Relaxed structures: ReFeAs

Hydrostatic pressure was applied to ReFeAs. The atoms and the lattice relaxed at each pressure.

ReFeAs (P-62m), spin-polarized, relaxed in PBE:
{"group": "P-62m", "cell": {"a": 5.914, "c": 3.919}, "sites": [["As", "1b", 0, 0, 0.5], ["As", "2c", "1/3", "2/3", 0], ["Fe", "3f", 0, 0.2531, 0], ["Re", "3g", 0, 0.5867, 0.5]]}

ReFeAs (P-62m), at 2.5 GPa, spin-polarized, relaxed in PBE:
{"group": "P-62m", "cell": {"a": 5.896, "c": 3.904}, "sites": [["As", "1b", 0, 0, 0.5], ["As", "2c", "1/3", "2/3", 0], ["Fe", "3f", 0, 0.2528, 0], ["Re", "3g", 0, 0.5863, 0.5]]}

ReFeAs (P-62m), at 5 GPa, spin-polarized, relaxed in PBE:
{"group": "P-62m", "cell": {"a": 5.879, "c": 3.89}, "sites": [["As", "1b", 0, 0, 0.5], ["As", "2c", "1/3", "2/3", 0], ["Fe", "3f", 0, 0.2524, 0], ["Re", "3g", 0, 0.586, 0.5]]}

ReFeAs (P-62m), at 7.5 GPa, spin-polarized, relaxed in PBE:
{"group": "P-62m", "cell": {"a": 5.863, "c": 3.877}, "sites": [["As", "1b", 0, 0, 0.5], ["As", "2c", "1/3", "2/3", 0], ["Fe", "3f", 0, 0.2521, 0], ["Re", "3g", 0, 0.5857, 0.5]]}

ReFeAs (P-62m), at 10 GPa, spin-polarized, relaxed in PBE:
{"group": "P-62m", "cell": {"a": 5.847, "c": 3.864}, "sites": [["As", "1b", 0, 0, 0.5], ["As", "2c", "1/3", "2/3", 0], ["Fe", "3f", 0, 0.2518, 0], ["Re", "3g", 0, 0.5854, 0.5]]}
